Relaxed structures: Ti2O3

The amount of Au in Ti2O3 was varied, by putting it in place of one Ti atom in cells of 70, 40 and 10 atoms. In each cell the atoms and the lattice relaxed.

Ti2O3 (R-3c), relaxed in rSCAN (VASP):
{"group": "R-3c", "cell": {"a": 5.093, "c": 13.795}, "sites": [["O", "18e", 0, 0.3141, 0.25], ["Ti", "12c", 0, 0, 0.1554]]}

Au substituting for Ti in Ti2O3 (R-3c), 3.57% Au, relaxed in r2SCAN (our DFT code):
{"group": "R3", "cell": {"a": 13.508, "c": 13.818}, "sites": [["Au", "3a", 0, 0, 0.594], ["O", "9b", 0.0044, 0.66, 0.5824], ["O", "9b", 0.0098, 0.3397, 0.7507], ["O", "9b", 0.0413, 0.1454, 0.0836], ["O", "9b", 0.0426, 0.4683, 0.9178], ["O", "9b", 0.0426, 0.1393, 0.7583], ["O", "9b", 0.0491, 0.4838, 0.5857], ["O", "9b", 0.0536, 0.4738, 0.2502], ["O", "9b", 0.0556, 0.1498, 0.4172], ["O", "9b", 0.1338, 0.0905, 0.2506], ["O", "9b", 0.1371, 0.764, 0.4187], ["O", "9b", 0.1394, 0.7532, 0.0825], ["O", "9b", 0.1434, 0.1026, 0.9165], ["O", "9b", 0.1513, 0.768, 0.7491], ["O", "9b", 0.1795, 0.1158, 0.5862], ["Ti", "3a", 0, 0, 0.1554], ["Ti", "3a", 0, 0, 0.3458], ["Ti", "3a", 0, 0, 0.8386], ["Ti", "9b", 0.0477, 0.8101, 0.0116], ["Ti", "9b", 0.0494, 0.8123, 0.8227], ["Ti", "9b", 0.0495, 0.8074, 0.5114], ["Ti", "9b", 0.0502, 0.8102, 0.3222], ["Ti", "9b", 0.1403, 0.4247, 0.1553], ["Ti", "9b", 0.1431, 0.4302, 0.3479], ["Ti", "9b", 0.1438, 0.4286, 0.655], ["Ti", "9b", 0.1459, 0.4292, 0.8462]]}

Au substituting for Ti in Ti2O3 (R-3c), 3.57% Au, relaxed in PBEsol (our DFT code):
{"group": "R3", "cell": {"a": 13.381, "c": 13.89}, "sites": [["Au", "3a", 0, 0, 0.5926], ["O", "9b", 0.0047, 0.6599, 0.5823], ["O", "9b", 0.0105, 0.3408, 0.7507], ["O", "9b", 0.0409, 0.1457, 0.0837], ["O", "9b", 0.0419, 0.4681, 0.9177], ["O", "9b", 0.0422, 0.139, 0.7579], ["O", "9b", 0.0495, 0.485, 0.5856], ["O", "9b", 0.0541, 0.4732, 0.2504], ["O", "9b", 0.0564, 0.1508, 0.4167], ["O", "9b", 0.1329, 0.0899, 0.2508], ["O", "9b", 0.1366, 0.7645, 0.4184], ["O", "9b", 0.1392, 0.7521, 0.0827], ["O", "9b", 0.1439, 0.1036, 0.9164], ["O", "9b", 0.1521, 0.7688, 0.7491], ["O", "9b", 0.1799, 0.1161, 0.5875], ["Ti", "3a", 0, 0, 0.1548], ["Ti", "3a", 0, 0, 0.3471], ["Ti", "3a", 0, 0, 0.8395], ["Ti", "9b", 0.0476, 0.8101, 0.0125], ["Ti", "9b", 0.0491, 0.8119, 0.8218], ["Ti", "9b", 0.0499, 0.8079, 0.5122], ["Ti", "9b", 0.0499, 0.8102, 0.3212], ["Ti", "9b", 0.1408, 0.4251, 0.1548], ["Ti", "9b", 0.1425, 0.4299, 0.3487], ["Ti", "9b", 0.144, 0.429, 0.6542], ["Ti", "9b", 0.146, 0.4291, 0.8469]]}

Au substituting for Ti in Ti2O3 (R-3c), 6.25% Au, relaxed in r2SCAN (our DFT code):
{"group": "R3", "cell": {"a": 10.23, "c": 13.856}, "sites": [["Au", "3a", 0, 0, 0.4057], ["O", "9b", 0.0041, 0.1562, 0.7494], ["O", "9b", 0.0093, 0.8301, 0.583], ["O", "9b", 0.0102, 0.1705, 0.0833], ["O", "9b", 0.0131, 0.676, 0.081], ["O", "9b", 0.0139, 0.3348, 0.5821], ["O", "9b", 0.1275, 0.4559, 0.0798], ["O", "9b", 0.1663, 0.1613, 0.241], ["O", "9b", 0.1676, 0.6751, 0.5836], ["Ti", "3a", 0, 0, 0.1585], ["Ti", "3a", 0, 0, 0.6531], ["Ti", "3a", 0, 0, 0.8437], ["Ti", "9b", 0.004, 0.5022, 0.8452], ["Ti", "9b", 0.1668, 0.8312, 0.6787], ["Ti", "9b", 0.1674, 0.3351, 0.985], ["Ti", "9b", 0.1682, 0.8289, 0.4876]]}

Au substituting for Ti in Ti2O3 (R-3c), 6.25% Au, relaxed in PBEsol (our DFT code):
{"group": "R3", "cell": {"a": 10.144, "c": 13.894}, "sites": [["Au", "3a", 0, 0, 0.4089], ["O", "9b", 0.0039, 0.1553, 0.7493], ["O", "9b", 0.0101, 0.8288, 0.5838], ["O", "9b", 0.0109, 0.1718, 0.0834], ["O", "9b", 0.0144, 0.6779, 0.0811], ["O", "9b", 0.0151, 0.3346, 0.5818], ["O", "9b", 0.1267, 0.4562, 0.0783], ["O", "9b", 0.1659, 0.1612, 0.2414], ["O", "9b", 0.1679, 0.6758, 0.5838], ["Ti", "3a", 0, 0, 0.1582], ["Ti", "3a", 0, 0, 0.6517], ["Ti", "3a", 0, 0, 0.8445], ["Ti", "9b", 0.0029, 0.5008, 0.8454], ["Ti", "9b", 0.1671, 0.8314, 0.6798], ["Ti", "9b", 0.1675, 0.8279, 0.4868], ["Ti", "9b", 0.1676, 0.8321, 0.984]]}

Au substituting for Ti in Ti2O3 (R-3c), 6.25% Au, relaxed in HSE06 (our DFT code):
{"group": "R3", "cell": {"a": 10.315, "c": 13.597}, "sites": [["Au", "3a", 0, 0, 0.4056], ["O", "9b", 0.0038, 0.1568, 0.7493], ["O", "9b", 0.0093, 0.8313, 0.5824], ["O", "9b", 0.0105, 0.1691, 0.0825], ["O", "9b", 0.0106, 0.6728, 0.0806], ["O", "9b", 0.0132, 0.3363, 0.5827], ["O", "9b", 0.1275, 0.4577, 0.0811], ["O", "9b", 0.1626, 0.1584, 0.2391], ["O", "9b", 0.1673, 0.674, 0.5833], ["Ti", "3a", 0, 0, 0.1653], ["Ti", "3a", 0, 0, 0.6581], ["Ti", "3a", 0, 0, 0.8399], ["Ti", "9b", 0.0045, 0.504, 0.8396], ["Ti", "9b", 0.1674, 0.8315, 0.6741], ["Ti", "9b", 0.1676, 0.3353, 0.99], ["Ti", "9b", 0.1693, 0.8301, 0.4922]]}

Au substituting for Ti in Ti2O3 (R-3c), 25% Au, relaxed in r2SCAN (our DFT code):
10
Lattice="5.1948 0 0 -2.5974 -4.4988 0 0 2.9992 -4.7218" pbc="T T T"
Ti 2.597 1.5 -4.471
O -0.842 -1.554 -3.381
O 1.767 0.048 -3.381
O 4.27 1.506 -3.381
Ti 2.597 -1.5 -2.61
Ti 0 0 -2.174
O 2.994 -2.937 -1.166
O 1.155 -1.125 -1.166
O 3.644 -0.438 -1.166
Au 0 -2.999 -0.716

Au substituting for Ti in Ti2O3 (R-3c), 25% Au, relaxed in PBEsol (our DFT code):
10
Lattice="5.1539 0 0 -2.5769 -4.4634 0 0 2.9756 -4.7244" pbc="T T T"
Ti 2.577 1.488 -4.505
O -0.832 -1.545 -3.377
O 1.754 0.052 -3.377
O 4.232 1.493 -3.377
Ti 2.577 -1.488 -2.605
Ti 0 0 -2.212
O 2.986 -2.919 -1.167
O 1.132 -1.127 -1.167
O 3.612 -0.417 -1.167
Au 0 -2.976 -0.669

Au substituting for Ti in Ti2O3 (R-3c), 25% Au, relaxed in rSCAN (VASP):
10
Lattice="5.1979 0 0 -2.599 -4.5015 0 0 3.001 -4.7136" pbc="T T T"
Ti 2.599 1.501 -4.466
O -0.839 -1.551 -3.375
O 1.763 0.049 -3.375
O 4.274 1.502 -3.375
Ti 2.599 -1.501 -2.601
Ti 0 0 -2.18
O 3.001 -2.938 -1.161
O 1.153 -1.131 -1.161
O 3.642 -0.433 -1.161
Au 0 -3.001 -0.714

Au substituting for Ti in Ti2O3 (R-3c), 25% Au, relaxed in HSE06 (our DFT code):
10
Lattice="5.1889 0 0 -2.5944 -4.4937 0 0 2.9958 -4.6872" pbc="T T T"
Ti 2.594 1.498 -4.443
O -0.844 -1.552 -3.359
O 1.766 0.045 -3.359
O 4.267 1.507 -3.359
Ti 2.594 -1.498 -2.564
Ti 0 0 -2.158
O 2.976 -2.947 -1.156
O 1.149 -1.104 -1.156
O 3.659 -0.443 -1.156
Au 0 -2.996 -0.726
